Relaxed structures: Ba3MnN3

Films of Ba3MnN3 with (0001) faces were cut to different thicknesses. Each has the bulk's composition, and bare surfaces. The in-plane lattice was held at the bulk's, and all atoms relaxed.

Ba3MnN3 (P63/m), spin-polarized, relaxed in r2SCAN:
{"group": "P6_3/m", "cell": {"a": 8.113, "c": 5.521}, "sites": [["Ba", "6h", 0.0864, 0.7234, 0.75], ["Mn", "2c", "1/3", "2/3", 0.25], ["N", "6h", 0.1296, 0.683, 0.25]]}

Ba3MnN3 (P63/m), spin-polarized, relaxed in PBEsol:
{"group": "P6_3/m", "cell": {"a": 8.046, "c": 5.426}, "sites": [["Ba", "6h", 0.0871, 0.7241, 0.75], ["Mn", "2c", "1/3", "2/3", 0.25], ["N", "6h", 0.1303, 0.6826, 0.25]]}

The (0001) surface of Ba3MnN3 (P63/m), 5.4 Å film, spin-polarized, relaxed in r2SCAN:
14
Lattice="8.1499 0 0 -4.075 7.058 0 0 0 15.713" pbc="T T F"
Ba 0.876 2.483 6.383
Ba -2.362 5.058 6.383
Ba 1.486 6.575 6.383
N 3.163 0.953 6.732
N 5.743 2.263 6.732
N 3.319 3.842 6.732
Mn 4.075 2.353 6.829
Mn 0 4.705 8.884
N 0.756 3.216 8.981
N -1.668 4.795 8.981
N 0.912 6.105 8.981
Ba 2.589 0.483 9.33
Ba 6.437 2 9.33
Ba 3.199 4.575 9.33

The (0001) surface of Ba3MnN3 (P63/m), 5.4 Å film, spin-polarized, relaxed in PBEsol:
14
Lattice="8.0463 0 0 -4.0232 6.9683 0 0 0 15.713" pbc="T T F"
Ba 0.851 2.449 6.413
Ba -2.328 5.006 6.413
Ba 1.477 6.481 6.413
N 3.113 0.919 6.736
N 5.694 2.237 6.736
N 3.262 3.813 6.736
Mn 4.023 2.323 6.853
Mn 0 4.646 8.86
N 0.761 3.156 8.977
N -1.671 4.731 8.977
N 0.91 6.05 8.977
Ba 2.547 0.487 9.3
Ba 6.351 1.962 9.3
Ba 3.172 4.519 9.3

The (0001) surface of Ba3MnN3 (P63/m), 10.9 Å film, spin-polarized, relaxed in r2SCAN:
28
Lattice="8.1499 0 0 -4.075 7.058 0 0 0 21.1389" pbc="T T F"
Ba 0.822 2.501 6.431
Ba -2.32 5.096 6.431
Ba 1.498 6.519 6.431
N 3.173 0.955 6.579
N 5.737 2.271 6.579
Mn 4.075 2.353 6.628
N 3.315 3.833 6.579
N 0.761 3.146 9.097
Mn 0 4.705 9.074
N -1.731 4.826 9.097
N 0.97 6.144 9.097
Ba 2.614 0.586 9.247
Ba 6.336 1.971 9.247
Ba 3.275 4.502 9.247
Ba 0.8 2.556 11.892
Ba -2.261 5.087 11.892
Ba 1.461 6.472 11.892
N 3.105 0.914 12.042
N 5.806 2.232 12.042
N 3.314 3.912 12.042
Mn 4.075 2.353 12.065
Mn 0 4.705 14.511
N 0.76 3.225 14.56
N -1.662 4.787 14.56
N 0.902 6.103 14.56
Ba 2.577 0.539 14.708
Ba 6.395 1.962 14.708
Ba 3.253 4.557 14.708

The (0001) surface of Ba3MnN3 (P63/m), 10.9 Å film, spin-polarized, relaxed in PBEsol:
28
Lattice="8.0463 0 0 -4.0232 6.9683 0 0 0 21.1389" pbc="T T F"
Ba 0.797 2.456 6.497
Ba -2.294 5.05 6.497
Ba 1.498 6.43 6.497
N 3.121 0.915 6.633
N 5.693 2.246 6.633
N 3.255 3.808 6.633
Mn 4.023 2.323 6.693
N 0.757 3.107 9.118
Mn 0 4.646 9.083
N -1.711 4.759 9.118
N 0.954 6.071 9.118
Ba 2.586 0.593 9.261
Ba 6.24 1.943 9.261
Ba 3.244 4.432 9.261
Ba 0.779 2.536 11.878
Ba -2.216 5.026 11.878
Ba 1.437 6.375 11.878
N 3.069 0.898 12.021
N 5.734 2.209 12.021
N 3.266 3.862 12.021
Mn 4.023 2.323 12.056
Mn 0 4.646 14.446
N 0.769 3.161 14.506
N -1.67 4.722 14.506
N 0.902 6.054 14.506
Ba 2.526 0.538 14.642
Ba 6.317 1.918 14.642
Ba 3.226 4.512 14.642

The (0001) surface of Ba3MnN3 (P63/m), 13.6 Å film, spin-polarized, relaxed in r2SCAN:
35
Lattice="8.1499 0 0 -4.075 7.058 0 0 0 23.8519" pbc="T T F"
Ba 0.817 2.505 6.412
Ba -2.314 5.098 6.412
Ba 1.497 6.513 6.412
N 3.176 0.951 6.535
N 5.738 2.274 6.535
N 3.311 3.832 6.535
Mn 4.075 2.353 6.579
N 0.752 3.142 9.095
Mn 0 4.705 9.102
N -1.73 4.835 9.095
N 0.978 6.138 9.095
Ba 2.609 0.589 9.202
Ba 6.335 1.965 9.202
Ba 3.281 4.504 9.202
N 3.114 0.912 11.926
N 5.803 2.24 11.926
Mn 4.075 2.353 11.926
Ba 0.804 2.59 11.926
N 3.308 3.906 11.926
Ba -2.234 5.067 11.926
Ba 1.431 6.459 11.926
Ba 2.609 0.589 14.65
Ba 6.335 1.965 14.65
Ba 3.281 4.504 14.65
Mn 0 4.705 14.75
N 0.752 3.142 14.757
N -1.73 4.835 14.757
N 0.978 6.138 14.757
N 3.176 0.951 17.317
N 5.738 2.274 17.317
Mn 4.075 2.353 17.273
N 3.311 3.832 17.317
Ba 0.817 2.505 17.44
Ba -2.314 5.098 17.44
Ba 1.497 6.513 17.44

The (0001) surface of Ba3MnN3 (P63/m), 13.6 Å film, spin-polarized, relaxed in PBEsol:
35
Lattice="8.0463 0 0 -4.0232 6.9683 0 0 0 23.8519" pbc="T T F"
Ba 0.797 2.457 6.492
Ba -2.293 5.05 6.492
Ba 1.497 6.43 6.492
N 3.129 0.911 6.618
N 5.693 2.255 6.618
N 3.247 3.803 6.618
Mn 4.023 2.323 6.674
Mn 0 4.646 9.133
Ba 2.558 0.594 9.246
Ba 6.253 1.918 9.246
N 0.751 3.112 9.15
Ba 3.259 4.457 9.246
N -1.703 4.761 9.15
N 0.952 6.063 9.15
N 3.092 0.895 11.926
N 5.725 2.23 11.926
Mn 4.023 2.323 11.926
Ba 0.772 2.555 11.926
N 3.253 3.843 11.926
Ba -2.196 5.022 11.926
Ba 1.424 6.359 11.926
Ba 2.558 0.594 14.606
Ba 6.253 1.918 14.606
Ba 3.259 4.457 14.606
N 0.751 3.112 14.702
Mn 0 4.646 14.719
N -1.703 4.761 14.702
N 0.952 6.063 14.702
N 3.129 0.911 17.234
Mn 4.023 2.323 17.178
N 5.693 2.255 17.234
N 3.247 3.803 17.234
Ba 0.797 2.457 17.36
Ba -2.293 5.05 17.36
Ba 1.497 6.43 17.36
